Computed properties of NbWMoC3 (P3m1)

This crystal was built from NbWMoP3 (P3m1; itself made from MoP by substitution) by replacing P by C.

VASP relaxed the cell in PBE, with PBE PAW potentials (C, Nb_sv, Mo_sv, W_sv), a 520 eV cutoff, Gaussian smearing of 0.1 eV.

Computing times, on virtual CPUs of a shared server
Method | k-points | One run
PBE (VASP) | 15×15×4 | 1.7 min on 1 CPU
LAK (VASP) | 15×15×4 | 12 min on 1 CPU
One run is the wall time to compute the 6-atom cell from scratch, at fixed geometry with those k-points, plus any analysis of its bands, orbitals and charges, which differs between methods.

The formation energy's elemental references include diamond-cubic C. The plasma energy is the unscreened one, from the bands' slopes on the Fermi surface, which was sampled on a fine grid of its own, and not on the k-mesh. It is not the plasmon's energy, which is shifted by transitions between bands. Among metals that have been measured, Drude fits to optical data mostly come within 10% of such values for simple and noble metals. They are up to about 40% lower for transition metals and their compounds, and lower still for strongly correlated ones. The mean over directions is a root mean square, and can be far from the value in any one direction: here the values in the basal plane and along c differ by a factor of up to 2.0. Spin-orbit coupling can matter with W: in tests on metals with 5d elements, it lowered the plasma energy by 5% typically and 17% at most. The product ρλ of resistivity and mean free path follows from the Fermi surface alone, which was sampled on a fine grid of its own, and not on the k-mesh. It assumes one mean free path λ for all electrons, and gives neither ρ nor λ by itself. The smaller it is, the less resistivity a thin film's or wire's surfaces add. As a guide to real films it is rough: among metals that have been measured, fits to resistivity against thickness match it for some, and are larger for most, at times tenfold. The mean over directions is a harmonic one, and can be far from the value in any one direction: here the values in the basal plane and along c differ by a factor of up to 2.7. Spin-orbit coupling can matter with W: in tests on W and Pt, it raised ρλ by 10 to 25%.

Property | PBE
Formation energy (eV/atom) | −0.201
Volume per atom (Å³) | 10.83
Drude plasma energy (mean over directions), in eV | 3.85
Resistivity times mean free path, ρλ (mean over directions), in 10⁻¹⁶ Ω m² | 15.0

It has no band gap in PBE.

The crystal is trigonal (P3m1). Its primitive cell in extended XYZ format, in Å:
6
Lattice="2.9589 0 0 -1.4794 2.5625 0 0 0 8.5708" pbc="T T T"
C 0 1.708 1.434
C 0 1.708 4.207
C 0 1.708 7.214
Nb 0 0 5.71
Mo 0 0 2.848
W 0 0 0.014